Relaxed structures: MgIrNiGa

In MgIrNiGa, one Ni atom in 8 was replaced by Co or Pd. All runs used one cell of 32 atoms, in which the atoms and the lattice relaxed.

Co substituting for Ni in MgIrNiGa (F-43m), 1 in 8, relaxed in r2SCAN:
{"group": "F-43m", "cell": {"a": 11.967}, "sites": [["Co", "4d", 0.25, 0.25, 0.75], ["Ga", "16e", 0.1248, 0.1248, 0.3752], ["Ga", "16e", 0.1258, 0.1258, 0.8742], ["Ir", "4a", 0, 0, 0], ["Ir", "4b", 0, 0, 0.5], ["Ir", "24g", 0.0005, 0.25, 0.25], ["Mg", "16e", 0.1246, 0.1246, 0.1246], ["Mg", "16e", 0.1252, 0.1252, 0.6252], ["Ni", "4c", 0.25, 0.25, 0.25], ["Ni", "24f", 0, 0, 0.2501]]}

Co substituting for Ni in MgIrNiGa (F-43m), 1 in 8, relaxed in PBEsol:
{"group": "F-43m", "cell": {"a": 11.942}, "sites": [["Co", "4d", 0.25, 0.25, 0.75], ["Ga", "16e", 0.1248, 0.1248, 0.3752], ["Ga", "16e", 0.1259, 0.1259, 0.8741], ["Ir", "4a", 0, 0, 0], ["Ir", "4b", 0, 0, 0.5], ["Ir", "24g", 0.0006, 0.25, 0.25], ["Mg", "16e", 0.1246, 0.1246, 0.1246], ["Mg", "16e", 0.1252, 0.1252, 0.6252], ["Ni", "4c", 0.25, 0.25, 0.25], ["Ni", "24f", 0, 0, 0.2501]]}

Pd substituting for Ni in MgIrNiGa (F-43m), 1 in 8, relaxed in r2SCAN:
{"group": "F-43m", "cell": {"a": 12.015}, "sites": [["Ga", "16e", 0.1229, 0.1229, 0.8771], ["Ga", "16e", 0.1251, 0.1251, 0.3749], ["Ir", "4a", 0, 0, 0], ["Ir", "4b", 0, 0, 0.5], ["Ir", "24g", 0.0009, 0.25, 0.25], ["Mg", "16e", 0.1238, 0.1238, 0.6238], ["Mg", "16e", 0.1252, 0.1252, 0.1252], ["Ni", "4c", 0.25, 0.25, 0.25], ["Ni", "24f", 0, 0, 0.2499], ["Pd", "4d", 0.25, 0.25, 0.75]]}

Pd substituting for Ni in MgIrNiGa (F-43m), 1 in 8, relaxed in PBEsol:
{"group": "F-43m", "cell": {"a": 11.989}, "sites": [["Ga", "16e", 0.1229, 0.1229, 0.8771], ["Ga", "16e", 0.1251, 0.1251, 0.3749], ["Ir", "4a", 0, 0, 0], ["Ir", "4b", 0, 0, 0.5], ["Ir", "24g", 0.0006, 0.25, 0.25], ["Mg", "16e", 0.1237, 0.1237, 0.6237], ["Mg", "16e", 0.1253, 0.1253, 0.1253], ["Ni", "4c", 0.25, 0.25, 0.25], ["Ni", "24f", 0, 0, 0.2499], ["Pd", "4d", 0.25, 0.25, 0.75]]}
